Crystal record: SrCaTi2N4 (P4mm)

The starting structure is a calculated one from the Open Quantum Materials Database.

How was it computed?
We optimised the atoms and lattice with plane-wave r2SCAN in VASP, keeping the symmetry. We then ran G0W0@r2SCAN (VASP) on the result.

Computing times, on virtual CPUs of a shared Intel Xeon server
Method | k-points | One run
r2SCAN (VASP) | 6×6×3 | not given
rSCAN (Quantum ESPRESSO) | 6×6×3 | 6.6 min on 2 CPUs
HLE17 (VASP) | 6×6×3 | not given
HSE06 (Quantum ESPRESSO) | 4×4×2 | 3.1 min on 16 CPUs
DSH (VASP) | 4×4×2 | not given
G0W0@r2SCAN (VASP) | 4×4×2 | not given
One run is the wall time to compute the 8-atom cell from scratch, at fixed geometry with those k-points, plus any analysis of its bands, orbitals and charges, which differs between methods. One run of DSH (VASP) leaves out the run for its permittivity.

The G0W0@r2SCAN gap is rough, as its basis and k-mesh aren't fully converged. A mobility here is the drift mobility that phonons alone allow, with no impurities, defects or alloy disorder; a Hall mobility can be 0.6 to 2 times that. It is from the Boltzmann equation at the r2SCAN geometry, with bands fitted to a separate HSE06 run and spin–orbit coupling added. The phonons and couplings are PBEsol's, as the program for them takes no meta-GGA. The phonons are adjusted to match the speeds of sound and zone-centre vibrations of r2SCAN (VASP), and PBEsol's permittivity is lowered by a rule tuned to measured ones. In tests with r2SCAN the mobility was 0.7 to 1.2 times the highest measured one for the purest crystals (Si, Ge, GaAs and InP). Across 33 crystals this ratio was typically 1.3, as it was with PBEsol, and between 0.8 and 5 in four cases out of five. A change of under about 10% can be numerical. For holes, two kinds of valley lie so close in energy that HSE06's usual error could change the mobility greatly.

Where are the atoms?
The crystal is tetragonal (P4mm). Its primitive cell in fractional coordinates:
a, b, c = 3.839, 3.839, 7.621 Å; α, β, γ = 90°, 90°, 90°
N 0 0 0.3312
N 0.5 0.5 0.9913
N 0.5 0 0.6617
N 0 0.5 0.6617
Ca 0.5 0.5 0.3123
Ti 0 0 0.5709
Ti 0.5 0.5 0.7496
Sr 0 0 0.0002

What does the calculation predict?
Property | Method and value
Band gap (eV) | r2SCAN gives 1.17, G0W0@r2SCAN gives 1.98
Formation energy (eV/atom) | r2SCAN gives −1.652
Volume per atom (Å³) | r2SCAN gives 14.04
Electron mobility at 300 K (mean over directions), in cm²/(V s) | r2SCAN gives 133

In r2SCAN the gap is direct; the valence edge is mainly N p; the conduction edge is mainly Ti d. Local-orbital PBEsol in the program SIESTA disagrees on the band gap, giving 0.66 eV. QSGW in the program VASP has no result, as its cycles of GW didn't settle.

What is known of its stability?
At 0 K, r2SCAN finds no imaginary vibration at the zone centre, though the machine-learned potential SevenNet-l3i5 finds it unstable against strain.